Crystal record: ScIn2AlO6 (R3)

The starting structure is that of In2O3 (R-3c), with 1/4 of the In replaced by Sc and 1/4 of the In replaced by Al in one ordered arrangement.

Structure relaxed by PBE in our DFT code. Also run on that structure: the hybrid HSE03 (VASP). Relaxed separately: the machine-learned potential SevenNet-l3i5 and r2SCAN (our DFT code).

Computing times, on virtual CPUs of a shared Intel Xeon (Granite Rapids) server
Method | k-points | One run
PBE (our DFT code) | 6×6×6 | 75 s on 1 CPU
r2SCAN (our DFT code) | 6×6×6 | 46 s on 1 CPU
HSE03 (VASP) | 3×3×3 | not given
SevenNet-l3i5 | n/a | under 1 s on 1 CPU
One run is the wall time to compute the 10-atom cell from scratch, at fixed geometry with those k-points, plus any analysis of its bands, orbitals and charges, which differs between methods.

In r2SCAN, the valence edge lies off the points of symmetry and was only roughly located, which at times puts the hole mass 10% or more off.

Property | Method and value
Band gap (eV) | PBE gives 2.56, HSE03 gives 3.85, r2SCAN gives 3.39
Formation energy (eV/atom) | PBE gives −2.330, SevenNet-l3i5 gives −2.363, r2SCAN gives −2.644
Volume per atom (Å³) | PBE gives 11.68, SevenNet-l3i5 gives 11.68, r2SCAN gives 11.32
Bulk modulus (GPa) | PBE gives 170, SevenNet-l3i5 gives 170
Harmonic-mean electron mass (m_e) | PBE gives 0.301, r2SCAN gives 0.328
Harmonic-mean hole mass (m_e) | r2SCAN gives 1.58
Shear modulus (GPa) | PBE gives 73, SevenNet-l3i5 gives 72

In PBE the gap is indirect; the valence edge is mainly O p; the conduction edge is mainly In s and O s.

At 0 K, PBE finds no imaginary vibration at the zone centre.

The crystal is trigonal, R3 (No. 146, hexagonal axes), with a = 5.342 Å, c = 14.182 Å. Its sites are O 9b (0.2814, 0.2740, 0.2548), 9b (0.0040, 0.3625, 0.0819); Al 3a (0, 0, 0.3501); Sc 3a (0, 0, 0.1392); In 3a (0, 0, 0.6431), 3a (0, 0, 0.8576). Sc has 6 O at 2.09 to 2.21 Å; Al has 6 O at 1.93 to 2.01 Å; In has 6 O at 2.12 to 2.32 Å.